Relaxed structures from a DFT study of Zn on Y's site in Y2O3 (Ia-3)

They can include metastable forms and reference structures, such as a clean host or a free molecule. Learned potentials proposed many of the starting structures, and made any amorphous part.

A periodic cell (O48Y31Zn, charge -3), relaxed in r2SCAN:
80
Lattice="0 0 -10.6087 0 10.6087 0 10.6087 0 0" pbc="T T T"
Y 0.086 0.059 -10.558
Y 5.269 5.282 -10.592
Y 7.945 7.604 -10.589
Y 5.348 10.55 -10.581
Y 2.576 2.905 -10.508
Y 2.696 8.327 -10.549
O 4.177 1.581 -9.965
O 6.796 3.91 -9.578
O 1.504 6.687 -9.579
O 9.123 9.23 -9.563
O 4.428 8.941 -9.363
O 9.5 1.513 -9.226
O 0.939 3.951 -9.211
O 6.378 6.745 -9.213
O 6.733 0.999 -9.101
O 3.892 4.272 -9.095
O 9.235 6.346 -9.122
O 1.364 9.46 -9.093
Zn 2.071 0.727 -8.534
Y 5.275 2.582 -8.341
Y 0.014 7.952 -8.291
Y 2.287 5.303 -7.962
Y 7.608 5.29 -7.96
Y 8.325 10.598 -7.954
Y 0.068 2.607 -7.651
Y 5.263 7.995 -7.59
O 9.255 4.26 -6.802
O 3.915 6.301 -6.796
O 6.723 9.558 -6.807
O 6.388 3.826 -6.704
O 1.034 6.776 -6.669
O 9.57 9.087 -6.663
O 1.339 0.995 -6.641
O 4.406 1.637 -6.582
O 9.116 1.367 -6.344
O 1.513 3.907 -6.341
O 6.797 6.669 -6.332
O 3.998 9.059 -6.105
Y 5.287 0.005 -5.368
Y 2.689 2.243 -5.351
Y 7.957 2.985 -5.33
Y 0.013 5.276 -5.307
Y 5.291 5.261 -5.328
Y 2.68 7.592 -5.291
Y 7.946 8.286 -5.3
Y 0.007 10.586 -5.282
O 6.834 1.374 -4.26
O 3.808 3.899 -4.258
O 9.122 6.661 -4.263
O 1.485 9.192 -4.247
O 1.035 1.472 -3.912
O 9.559 3.801 -3.933
O 4.277 6.733 -3.905
O 6.379 9.1 -3.918
O 3.939 1.024 -3.799
O 6.684 4.248 -3.817
O 1.371 6.314 -3.783
O 9.239 9.526 -3.789
Y 5.305 2.622 -2.978
Y 0.015 7.95 -2.979
Y 8.29 5.295 -2.656
Y 2.324 10.587 -2.664
Y 7.63 10.597 -2.661
Y 3.013 5.263 -2.627
Y 0.008 2.64 -2.321
Y 5.306 7.941 -2.319
O 9.262 1.038 -1.488
O 1.366 4.25 -1.484
O 6.676 6.323 -1.485
O 3.945 9.542 -1.526
O 6.417 1.462 -1.418
O 4.284 3.831 -1.401
O 9.537 6.811 -1.39
O 1.055 9.124 -1.371
O 1.502 1.386 -1.156
O 9.105 3.932 -1.055
O 6.849 9.188 -1.089
O 3.8 6.672 -1.042
Y 7.944 2.294 -0.011
Y 0.005 5.335 -0.019

A periodic cell (O48Y31Zn, charge -2, atomic moments summing to 0.6 μB), relaxed in r2SCAN:
80
Lattice="0 0 -10.6087 0 10.6087 0 10.6087 0 0" pbc="T T T"
Y 0.056 0.059 -10.578
Y 2.59 2.954 -10.556
Y 5.288 5.291 -10.586
Y 7.946 7.608 -10.589
Y 2.694 8.314 -10.582
Y 5.296 10.548 -10.556
O 3.855 1.352 -9.606
O 6.789 3.909 -9.573
O 1.503 6.696 -9.581
O 9.137 9.239 -9.57
O 4.425 8.904 -9.378
O 9.497 1.519 -9.239
O 0.987 3.914 -9.236
O 6.386 6.74 -9.213
O 6.688 1.019 -9.114
O 3.901 4.235 -9.106
O 9.251 6.361 -9.113
O 1.413 9.534 -9.122
Zn 2.289 0.612 -8.507
Y 5.283 2.598 -8.291
Y 0.036 7.973 -8.306
Y 2.298 5.309 -7.962
Y 7.621 5.293 -7.959
Y 8.315 10.607 -7.964
Y 0.057 2.613 -7.663
Y 5.269 7.993 -7.593
O 1.405 1.008 -6.759
O 9.263 4.25 -6.81
O 3.925 6.294 -6.802
O 6.725 9.569 -6.812
O 6.392 3.82 -6.7
O 1.041 6.786 -6.684
O 9.579 9.102 -6.689
O 4.401 1.649 -6.558
O 9.14 1.368 -6.356
O 1.514 3.91 -6.359
O 6.807 6.671 -6.336
O 3.988 9.069 -6.128
Y 5.282 10.607 -5.362
Y 2.693 2.268 -5.34
Y 7.969 2.982 -5.323
Y 0.015 5.287 -5.317
Y 5.307 5.274 -5.319
Y 2.686 7.593 -5.298
Y 7.954 8.3 -5.309
Y 0.034 10.584 -5.324
O 3.813 3.906 -4.25
O 9.126 6.675 -4.271
O 1.49 9.199 -4.259
O 6.834 1.376 -4.245
O 1.034 1.476 -3.945
O 9.567 3.809 -3.936
O 4.28 6.741 -3.905
O 6.382 9.1 -3.912
O 3.933 1.026 -3.796
O 6.689 4.247 -3.814
O 1.377 6.316 -3.786
O 9.247 9.559 -3.815
Y 5.304 2.622 -2.993
Y 0.01 7.957 -2.994
Y 8.296 5.305 -2.663
Y 2.315 10.59 -2.673
Y 7.616 10.596 -2.653
Y 3.011 5.269 -2.639
Y 0.001 2.643 -2.329
Y 5.309 7.945 -2.313
O 9.242 1.05 -1.496
O 1.367 4.25 -1.487
O 6.678 6.326 -1.486
O 3.933 9.556 -1.523
O 6.347 1.463 -1.381
O 4.258 3.778 -1.36
O 9.543 6.813 -1.389
O 1.041 9.127 -1.379
O 1.506 1.387 -1.131
O 9.105 3.934 -1.057
O 6.818 9.207 -1.051
O 3.805 6.658 -1.048
Y 7.929 2.303 -0.015
Y 10.605 5.334 -0.018

A periodic cell (O48Y31Zn, charge +2, atomic moments summing to 0.9 μB), relaxed in r2SCAN:
80
Lattice="0 0 -10.6087 0 10.6087 0 10.6087 0 0" pbc="T T T"
Y 5.3 0.034 -10.603
Y 2.658 2.98 -10.602
Y 5.309 5.301 -10.605
Y 7.955 7.626 -10.608
O 6.777 3.933 -9.562
O 9.207 9.234 -9.551
O 3.796 1.357 -9.531
O 1.473 6.816 -9.512
O 9.527 1.528 -9.267
O 1.038 3.868 -9.26
O 6.317 6.835 -9.229
O 4.156 9.172 -9.179
O 6.681 1.044 -9.106
O 3.916 4.267 -9.12
O 9.21 6.335 -9.102
O 1.119 10.051 -8.568
Y 5.283 2.651 -8.3
Y 10.524 7.863 -8.209
Y 8.31 0.001 -7.956
Y 2.315 5.307 -7.958
Y 7.579 5.304 -7.957
Zn 3.52 0.014 -7.935
Y 10.539 2.734 -7.707
Y 5.281 7.964 -7.589
O 1.255 0.387 -7.492
O 9.227 4.266 -6.828
O 3.918 6.341 -6.782
O 6.68 9.573 -6.799
O 4.195 1.478 -6.687
O 6.336 3.793 -6.675
O 1.036 6.742 -6.652
O 9.52 9.075 -6.647
O 9.252 1.367 -6.369
O 1.486 3.782 -6.407
O 6.78 6.687 -6.351
O 3.795 9.265 -6.363
Y 7.97 2.979 -5.315
Y 0.011 5.272 -5.276
Y 5.321 5.317 -5.295
Y 2.66 7.623 -5.308
Y 7.931 8.274 -5.283
Y 10.573 10.5 -5.25
Y 5.307 10.601 -5.302
Y 2.761 2.364 -5.244
O 6.818 1.372 -4.277
O 3.824 3.932 -4.251
O 9.144 6.676 -4.259
O 1.497 9.213 -4.21
O 1.079 1.477 -4.053
O 9.564 3.796 -3.94
O 4.266 6.807 -3.925
O 6.345 9.127 -3.922
O 3.958 1.063 -3.783
O 6.703 4.254 -3.822
O 1.391 6.335 -3.804
O 9.247 9.556 -3.793
Y 5.341 2.664 -2.97
Y 0.015 7.928 -2.96
Y 8.306 5.308 -2.655
Y 2.341 0.002 -2.649
Y 3.013 5.309 -2.644
Y 7.604 10.607 -2.649
Y 0.02 2.678 -2.346
Y 5.333 7.957 -2.319
O 9.234 1.066 -1.522
O 1.39 4.271 -1.501
O 6.691 6.351 -1.485
O 3.948 9.555 -1.494
O 6.347 1.488 -1.374
O 4.267 3.81 -1.368
O 9.559 6.812 -1.368
O 1.068 9.122 -1.26
O 1.488 1.389 -1.087
O 9.141 3.933 -1.054
O 3.811 6.696 -1.034
O 6.803 9.246 -1.018
Y 10.549 0.091 -0.073
Y 7.934 2.343 -0.012
Y 0.006 5.332 -0.03
Y 2.734 8.265 -0.039

A periodic cell (O48Y31Zn, charge +2, atomic moments summing to 0.9 μB), relaxed in r2SCAN:
80
Lattice="0 0 -10.6087 0 10.6087 0 10.6087 0 0" pbc="T T T"
Y 2.669 2.983 -10.603
Y 7.958 7.625 -10.6
O 6.781 3.926 -9.564
O 3.803 1.356 -9.548
O 1.478 6.827 -9.505
O 9.24 9.236 -9.541
O 9.527 1.53 -9.27
O 1.04 3.869 -9.262
O 6.327 6.824 -9.233
O 4.176 9.138 -9.211
O 6.683 1.037 -9.11
O 3.918 4.273 -9.124
O 9.215 6.33 -9.095
O 1.126 10.138 -8.488
Y 5.28 2.65 -8.313
Y 10.519 7.847 -8.199
Zn 3.578 0 -7.955
Y 8.305 -0.001 -7.955
Y 2.317 5.305 -7.956
Y 7.567 5.305 -7.956
Y 10.522 2.761 -7.712
Y 5.28 7.959 -7.597
O 1.138 0.455 -7.438
O 9.215 4.278 -6.819
O 3.917 6.336 -6.786
O 6.681 9.572 -6.802
O 4.178 1.471 -6.698
O 6.33 3.785 -6.679
O 1.041 6.744 -6.65
O 9.527 9.079 -6.641
O 9.244 1.373 -6.371
O 1.479 3.782 -6.408
O 3.802 9.252 -6.362
O 6.78 6.682 -6.347
Y 7.96 2.984 -5.31
Y 0.014 5.276 -5.276
Y 5.318 5.312 -5.303
Y 2.67 7.627 -5.305
Y 7.93 8.267 -5.287
Y 5.299 10.588 -5.3
Y 2.755 2.362 -5.247
Y 10.55 10.508 -5.217
O 6.817 1.367 -4.285
O 3.82 3.928 -4.256
O 9.146 6.675 -4.252
O 1.488 9.216 -4.213
O 1.073 1.48 -4.05
O 9.563 3.799 -3.94
O 4.274 6.801 -3.926
O 6.348 9.121 -3.923
O 3.952 1.06 -3.788
O 6.701 4.257 -3.821
O 1.39 6.334 -3.801
O 9.236 9.544 -3.777
Y 5.34 2.658 -2.981
Y 0.022 7.926 -2.955
Y 2.339 0 -2.651
Y 7.594 0.001 -2.653
Y 8.304 5.303 -2.651
Y 3.014 5.306 -2.65
Y 0.02 2.682 -2.348
Y 5.337 7.953 -2.321
O 9.235 1.064 -1.526
O 1.39 4.272 -1.504
O 6.7 6.353 -1.484
O 3.952 9.552 -1.511
O 6.347 1.488 -1.38
O 4.273 3.808 -1.377
O 9.561 6.811 -1.363
O 1.07 9.129 -1.253
O 1.488 1.393 -1.089
O 9.147 3.934 -1.05
O 3.822 6.682 -1.043
O 6.818 9.242 -1.02
Y 10.548 0.101 -0.086
Y 2.752 8.249 -0.058
Y 5.3 0.021 -0.001
Y 7.929 2.342 -0.018
Y 0.016 5.335 -0.03
Y 5.318 5.295 0

A periodic cell (O48Y31Zn, charge +1), relaxed in r2SCAN:
80
Lattice="0 0 -10.6087 0 10.6087 0 10.6087 0 0" pbc="T T T"
Y 2.654 2.992 -10.596
O 3.856 1.434 -9.615
O 6.774 3.931 -9.57
O 1.409 6.731 -9.57
O 9.307 9.225 -9.558
O 9.561 1.501 -9.268
O 4.064 8.956 -9.269
O 1.027 3.833 -9.235
O 6.298 6.866 -9.23
O 6.684 1.011 -9.136
O 3.911 4.291 -9.117
O 9.183 6.337 -9.087
O 2.66 9.477 -8.933
Y 5.271 2.627 -8.323
Y 10.527 7.818 -8.248
Y 2.297 5.304 -7.954
Y 8.32 10.603 -7.969
Y 7.556 5.293 -7.941
Zn 3.035 0.242 -7.594
Y 0 2.652 -7.629
Y 5.27 7.955 -7.53
O 1.368 0.993 -6.854
O 9.212 4.269 -6.813
O 3.899 6.342 -6.782
O 6.695 9.568 -6.814
O 4.256 1.524 -6.667
O 6.328 3.804 -6.686
O 1.024 6.769 -6.671
O 9.568 9.092 -6.691
O 9.116 1.37 -6.374
O 1.479 3.912 -6.36
O 6.761 6.691 -6.337
O 3.847 9.23 -6.283
Y 5.298 0.004 -5.324
Y 2.633 2.307 -5.31
Y 7.941 2.991 -5.319
Y 5.278 5.287 -5.303
Y 10.598 5.288 -5.295
Y 2.645 7.635 -5.304
Y 7.945 8.31 -5.302
Y 0.002 10.597 -5.32
O 6.793 1.383 -4.258
O 3.789 3.908 -4.274
O 9.102 6.687 -4.267
O 1.469 9.233 -4.237
O 1.026 1.498 -3.948
O 9.544 3.814 -3.938
O 4.25 6.791 -3.931
O 6.342 9.121 -3.926
O 3.912 1.044 -3.811
O 6.665 4.264 -3.814
O 1.359 6.352 -3.802
O 9.213 9.576 -3.815
Y 5.291 2.653 -3.003
Y 10.574 7.952 -3.009
Y 2.305 0.013 -2.673
Y 2.983 5.277 -2.684
Y 8.276 5.31 -2.662
Y 7.576 10.606 -2.67
Y 10.6 2.689 -2.343
Y 5.312 7.95 -2.33
O 9.208 1.053 -1.513
O 1.351 4.276 -1.503
O 6.687 6.366 -1.476
O 3.901 9.529 -1.513
O 6.313 1.483 -1.374
O 4.251 3.812 -1.384
O 9.549 6.802 -1.37
O 0.987 9.139 -1.341
O 1.468 1.394 -1.069
O 9.089 3.921 -1.057
O 3.81 6.644 -1.087
O 6.784 9.247 -1.008
Y 2.588 8.168 -0.185
Y 10.531 0.106 -0.123
Y 5.235 0.061 -0.014
Y 7.91 2.326 -0.002
Y 5.294 5.303 0
Y 10.569 5.276 -0.016
Y 7.943 7.633 -0.004

A periodic cell (O48Y31Zn, atomic moments summing to 0.9 μB), relaxed in r2SCAN:
80
Lattice="0 0 -10.6087 0 10.6087 0 10.6087 0 0" pbc="T T T"
Y 0.03 0.03 -10.593
Y 5.273 0.04 -10.587
Y 2.652 2.974 -10.59
O 6.793 3.939 -9.571
O 1.486 6.689 -9.569
O 9.151 9.243 -9.57
O 3.762 1.338 -9.498
O 9.566 1.505 -9.231
O 1.039 3.82 -9.238
O 6.319 6.836 -9.232
O 4.246 9.106 -9.228
O 6.689 1.045 -9.119
O 3.92 4.259 -9.118
O 9.222 6.361 -9.112
O 1.44 9.596 -9.081
Y 5.279 2.63 -8.306
Y 0.017 7.965 -8.296
Y 8.312 0.003 -7.958
Y 2.305 5.303 -7.96
Y 7.606 5.31 -7.958
Zn 2.882 10.548 -7.978
Y 0.037 2.637 -7.627
Y 5.286 7.979 -7.58
O 1.476 0.989 -6.861
O 9.234 4.251 -6.818
O 3.919 6.353 -6.8
O 6.688 9.572 -6.798
O 6.35 3.811 -6.693
O 1.042 6.793 -6.686
O 9.566 9.107 -6.691
O 4.335 1.588 -6.613
O 1.495 3.914 -6.354
O 3.752 9.284 -6.426
O 9.165 1.37 -6.35
O 6.789 6.685 -6.344
Y 2.668 2.291 -5.329
Y 7.962 2.987 -5.317
Y 5.295 5.3 -5.306
Y 10.607 5.3 -5.312
Y 2.652 7.633 -5.326
Y 7.955 8.308 -5.303
Y 0.042 10.579 -5.332
Y 5.275 10.607 -5.338
O 6.793 1.374 -4.276
O 3.802 3.927 -4.26
O 9.114 6.683 -4.266
O 1.502 9.221 -4.249
O 1.038 1.485 -3.954
O 9.561 3.809 -3.935
O 4.257 6.811 -3.937
O 6.338 9.119 -3.928
O 3.922 1.032 -3.805
O 6.683 4.259 -3.821
O 1.375 6.346 -3.821
O 9.237 9.574 -3.824
Y 5.297 2.65 -3.009
Y -0.001 7.957 -2.999
Y 2.304 0.001 -2.655
Y 7.604 0.002 -2.655
Y 2.992 5.307 -2.653
Y 8.295 5.306 -2.657
Y 10.607 2.651 -2.32
Y 5.295 7.968 -2.303
O 9.233 1.041 -1.486
O 1.374 4.261 -1.493
O 6.679 6.356 -1.493
O 3.916 9.575 -1.476
O 6.338 1.502 -1.38
O 4.257 3.803 -1.374
O 9.559 6.804 -1.382
O 1.027 9.123 -1.365
O 1.497 1.387 -1.063
O 9.114 3.926 -1.052
O 3.804 6.691 -1.042
O 6.78 9.244 -1.026
Y 7.953 2.312 -0.003
Y 5.294 5.305 -0.005
Y 10.603 5.308 -0.007
Y 7.958 7.628 -0.003
Y 2.631 8.313 -0.002

A periodic cell (O48Y31Zn, charge -1), relaxed in r2SCAN:
80
Lattice="0 0 -10.6087 0 10.6087 0 10.6087 0 0" pbc="T T T"
Y 0.03 0.013 -10.586
Y 2.66 2.965 -10.583
Y 5.304 5.302 -10.602
Y 7.954 7.616 -10.605
Y 2.671 8.316 -10.588
Y 5.256 10.595 -10.555
O 6.795 3.92 -9.572
O 1.498 6.681 -9.566
O 9.134 9.236 -9.567
O 3.765 1.341 -9.506
O 4.351 8.988 -9.337
O 9.564 1.497 -9.228
O 1.043 3.812 -9.235
O 6.368 6.78 -9.227
O 6.684 1.038 -9.113
O 3.923 4.258 -9.113
O 9.244 6.356 -9.117
O 1.42 9.583 -9.09
Y 5.271 2.612 -8.282
Y 0.025 7.973 -8.302
Y 8.306 0.001 -7.959
Y 2.308 5.303 -7.96
Y 7.612 5.304 -7.959
Zn 2.819 10.578 -7.943
Y 0.031 2.633 -7.615
Y 5.274 7.994 -7.637
O 1.424 1.019 -6.825
O 9.246 4.252 -6.804
O 3.921 6.357 -6.807
O 6.682 9.573 -6.805
O 6.37 3.834 -6.691
O 1.042 6.796 -6.685
O 9.563 9.112 -6.689
O 4.363 1.629 -6.571
O 9.136 1.374 -6.352
O 1.499 3.926 -6.352
O 3.753 9.28 -6.424
O 6.794 6.69 -6.347
Y 5.259 0.017 -5.361
Y 2.673 2.293 -5.332
Y 7.953 2.993 -5.314
Y 0.002 5.304 -5.308
Y 5.302 5.307 -5.317
Y 2.656 7.642 -5.335
Y 7.942 8.31 -5.307
Y 0.03 10.599 -5.33
O 6.797 1.38 -4.264
O 3.808 3.934 -4.254
O 9.112 6.684 -4.264
O 1.49 9.225 -4.253
O 1.031 1.487 -3.939
O 9.56 3.813 -3.93
O 4.256 6.815 -3.941
O 6.338 9.119 -3.932
O 3.915 1.036 -3.799
O 6.68 4.265 -3.817
O 1.375 6.354 -3.817
O 9.231 9.568 -3.82
Y 5.299 2.642 -3.005
Y 10.604 7.962 -2.997
Y 2.298 0 -2.654
Y 7.597 0.001 -2.654
Y 2.991 5.304 -2.655
Y 8.298 5.304 -2.656
Y 10.604 2.646 -2.313
Y 5.298 7.969 -2.303
O 9.232 1.038 -1.487
O 1.373 4.257 -1.496
O 6.682 6.348 -1.494
O 3.914 9.574 -1.508
O 6.338 1.492 -1.376
O 4.257 3.798 -1.369
O 9.561 6.795 -1.382
O 1.029 9.123 -1.369
O 1.49 1.384 -1.056
O 3.808 6.675 -1.056
O 9.112 3.925 -1.047
O 6.796 9.23 -1.044
Y 7.942 2.299 -0.002
Y 0.002 5.305 -0.002

A periodic cell (O48Y31Zn, charge -1), relaxed in r2SCAN:
80
Lattice="0 0 -10.6087 0 10.6087 0 10.6087 0 0" pbc="T T T"
Y 0.031 0.026 -10.585
Y 5.248 0.005 -10.559
Y 2.663 2.987 -10.599
Y 5.298 5.313 -10.606
Y 2.672 8.327 -10.587
O 3.83 1.419 -9.615
O 6.788 3.931 -9.579
O 1.489 6.692 -9.566
O 9.134 9.242 -9.566
O 4.334 9.016 -9.322
O 9.563 1.504 -9.229
O 1.034 3.821 -9.237
O 6.361 6.794 -9.229
O 6.691 1.042 -9.115
O 3.914 4.285 -9.117
O 9.236 6.362 -9.119
O 1.417 9.592 -9.071
Y 5.257 2.615 -8.306
Y 0.013 7.975 -8.3
Y 8.302 0.008 -7.96
Y 2.3 5.311 -7.965
Y 7.601 5.308 -7.965
Zn 2.752 10.463 -7.827
Y 0.027 2.637 -7.618
Y 5.268 8 -7.642
O 1.411 1.012 -6.816
O 9.239 4.257 -6.809
O 3.912 6.367 -6.806
O 6.671 9.575 -6.809
O 6.36 3.84 -6.695
O 1.032 6.799 -6.682
O 9.555 9.114 -6.686
O 4.339 1.615 -6.598
O 9.13 1.38 -6.351
O 1.491 3.928 -6.355
O 6.788 6.694 -6.352
O 3.728 9.281 -6.418
Y 5.259 0.031 -5.365
Y 2.668 2.298 -5.338
Y 7.943 3.002 -5.322
Y 5.294 5.311 -5.324
Y 10.602 5.306 -5.309
Y 2.643 7.637 -5.325
Y 7.933 8.313 -5.309
Y 0.013 10.603 -5.32
O 6.786 1.387 -4.277
O 3.802 3.94 -4.262
O 9.105 6.69 -4.264
O 1.484 9.232 -4.25
O 1.025 1.493 -3.943
O 9.551 3.817 -3.934
O 4.25 6.819 -3.942
O 6.328 9.127 -3.939
O 3.909 1.044 -3.808
O 6.673 4.27 -3.82
O 1.367 6.36 -3.82
O 9.222 9.57 -3.817
Y 5.295 2.653 -3.006
Y 10.599 7.968 -2.994
Y 2.294 0.011 -2.654
Y 7.591 0.009 -2.656
Y 2.989 5.313 -2.658
Y 8.29 5.309 -2.656
Y 10.601 2.655 -2.317
Y 5.293 7.98 -2.307
O 9.23 1.044 -1.489
O 1.363 4.273 -1.509
O 6.676 6.356 -1.497
O 3.909 9.578 -1.51
O 6.346 1.503 -1.387
O 4.257 3.824 -1.386
O 9.555 6.804 -1.383
O 1.027 9.132 -1.363
O 1.481 1.396 -1.061
O 3.801 6.691 -1.055
O 6.797 9.236 -1.055
O 9.107 3.933 -1.047
Y 7.94 2.307 -0.003
Y 10.606 5.312 -0.004
Y 7.948 7.627 0

A periodic cell (O48Y31Zn, charge -2, atomic moments summing to 0.6 μB), relaxed in r2SCAN:
80
Lattice="0 0 -10.6087 0 10.6087 0 10.6087 0 0" pbc="T T T"
Y 0.06 0.08 -10.561
Y 5.282 5.311 -10.577
Y 7.944 7.629 -10.576
Y 2.695 8.336 -10.569
Y 2.59 2.972 -10.538
Y 5.302 10.567 -10.548
O 3.89 1.393 -9.654
O 6.785 3.926 -9.562
O 1.5 6.719 -9.566
O 9.138 9.259 -9.559
O 4.424 8.926 -9.365
O 9.505 1.537 -9.224
O 0.975 3.938 -9.221
O 6.382 6.758 -9.202
O 6.695 1.038 -9.101
O 3.896 4.259 -9.093
O 9.243 6.379 -9.099
O 1.415 9.56 -9.102
Zn 2.318 0.625 -8.443
Y 5.273 2.613 -8.291
Y 0.031 7.993 -8.293
Y 8.315 0.016 -7.949
Y 2.291 5.326 -7.948
Y 7.612 5.31 -7.947
Y 0.054 2.635 -7.646
Y 5.264 8.007 -7.584
O 9.253 4.266 -6.796
O 3.918 6.311 -6.79
O 6.719 9.584 -6.805
O 1.381 1.02 -6.733
O 6.375 3.827 -6.686
O 1.035 6.806 -6.671
O 9.575 9.122 -6.673
O 4.338 1.621 -6.599
O 9.13 1.388 -6.341
O 1.503 3.933 -6.342
O 6.8 6.686 -6.322
O 3.979 9.082 -6.12
Y 5.272 0.016 -5.361
Y 2.674 2.284 -5.329
Y 7.962 3.001 -5.309
Y 0.006 5.309 -5.302
Y 5.298 5.293 -5.308
Y 2.678 7.611 -5.285
Y 7.946 8.319 -5.298
Y 0.022 10.604 -5.301
O 9.118 6.694 -4.256
O 6.818 1.397 -4.243
O 3.807 3.92 -4.244
O 1.484 9.219 -4.244
O 1.029 1.498 -3.924
O 9.56 3.829 -3.923
O 4.273 6.759 -3.895
O 6.372 9.121 -3.907
O 3.927 1.05 -3.798
O 6.682 4.267 -3.801
O 1.368 6.335 -3.773
O 9.239 9.574 -3.8
Y 5.299 2.644 -2.979
Y 0.007 7.976 -2.978
Y 2.311 0.003 -2.659
Y 7.61 0.008 -2.646
Y 3.005 5.29 -2.627
Y 8.29 5.322 -2.648
Y 10.602 2.664 -2.312
Y 5.304 7.965 -2.304
O 9.239 1.066 -1.482
O 1.363 4.27 -1.474
O 6.673 6.345 -1.473
O 3.932 9.575 -1.515
O 6.352 1.484 -1.375
O 4.252 3.804 -1.353
O 9.537 6.833 -1.375
O 1.039 9.151 -1.363
O 1.499 1.409 -1.114
O 9.102 3.955 -1.042
O 3.801 6.679 -1.037
O 6.821 9.224 -1.05
Y 7.93 2.319 -0.003
Y 10.603 5.357 -0.005

A periodic cell (O48Y31Zn, atomic moments summing to 0.9 μB), relaxed in r2SCAN:
80
Lattice="0 0 -10.6087 0 10.6087 0 10.6087 0 0" pbc="T T T"
Y 0.043 0.039 -10.588
Y 5.278 0.035 -10.582
Y 2.657 2.986 -10.595
Y 5.298 5.312 -10.607
Y 7.963 7.629 -10.602
Y 2.654 8.328 -10.589
O 3.79 1.374 -9.558
O 6.793 3.933 -9.571
O 1.493 6.702 -9.562
O 9.173 9.242 -9.563
O 9.57 1.506 -9.227
O 1.038 3.823 -9.235
O 6.326 6.834 -9.227
O 4.232 9.15 -9.188
O 6.697 1.043 -9.116
O 3.922 4.268 -9.117
O 9.226 6.361 -9.098
O 1.469 9.626 -9.051
Y 5.276 2.627 -8.324
Y 0.03 7.964 -8.288
Y 8.319 0.001 -7.955
Y 2.305 5.304 -7.957
Y 7.601 5.304 -7.956
Zn 2.945 10.607 -7.957
Y 0.033 2.643 -7.626
Y 5.276 7.978 -7.577
O 1.466 0.985 -6.861
O 9.228 4.247 -6.813
O 3.92 6.336 -6.792
O 6.697 9.564 -6.798
O 4.24 1.463 -6.716
O 6.331 3.779 -6.684
O 1.04 6.787 -6.678
O 9.571 9.103 -6.685
O 1.496 3.908 -6.351
O 3.79 9.233 -6.354
O 9.171 1.366 -6.347
O 6.793 6.677 -6.341
Y 2.661 2.28 -5.33
Y 7.963 2.981 -5.311
Y 0.001 5.295 -5.305
Y 5.3 5.295 -5.304
Y 2.658 7.622 -5.315
Y 7.959 8.299 -5.3
Y 0.043 10.571 -5.325
Y 5.277 10.581 -5.334
O 6.793 1.368 -4.278
O 3.807 3.914 -4.268
O 9.121 6.681 -4.258
O 1.5 9.217 -4.238
O 1.044 1.485 -3.956
O 9.563 3.806 -3.932
O 4.265 6.795 -3.923
O 6.347 9.113 -3.923
O 3.926 1.034 -3.82
O 6.688 4.255 -3.815
O 1.374 6.34 -3.811
O 9.244 9.57 -3.821
Y 5.304 2.646 -3.006
Y 0.005 7.954 -2.984
Y 7.612 0 -2.653
Y 2.997 5.305 -2.65
Y 8.3 5.304 -2.652
Y 2.312 10.607 -2.652
Y 0.003 2.652 -2.32
Y 5.303 7.963 -2.298
O 9.243 1.036 -1.48
O 1.373 4.266 -1.495
O 6.687 6.354 -1.487
O 3.926 9.573 -1.477
O 6.348 1.497 -1.38
O 4.264 3.812 -1.38
O 9.56 6.803 -1.371
O 1.04 9.124 -1.347
O 1.501 1.392 -1.069
O 9.121 3.927 -1.045
O 3.808 6.696 -1.032
O 6.793 9.242 -1.025
Y 7.959 2.31 -0.002
Y 0.001 5.314 0
